Relaxed structures: Pb4SnSeTe4

In Pb4SnSeTe4, a fraction x of the Te atoms was replaced by S. Every composition used one cell of 10 atoms with 4 of these sites, and the atoms and the lattice relaxed.

Pb4SnSeTe4 (Imm2), relaxed in PBE (GPAW):
{"group": "Imm2", "cell": {"a": 4.559, "b": 6.46, "c": 22.936}, "sites": [["Pb", "2b", 0, 0.5, 0.002], ["Pb", "2b", 0, 0.5, 0.2046], ["Pb", "2b", 0, 0.5, 0.4117], ["Pb", "2b", 0, 0.5, 0.7991], ["Se", "2a", 0, 0, 0.9998], ["Sn", "2b", 0, 0.5, 0.5964], ["Te", "2a", 0, 0, 0.1905], ["Te", "2a", 0, 0, 0.3961], ["Te", "2a", 0, 0, 0.5979], ["Te", "2a", 0, 0, 0.8018]]}
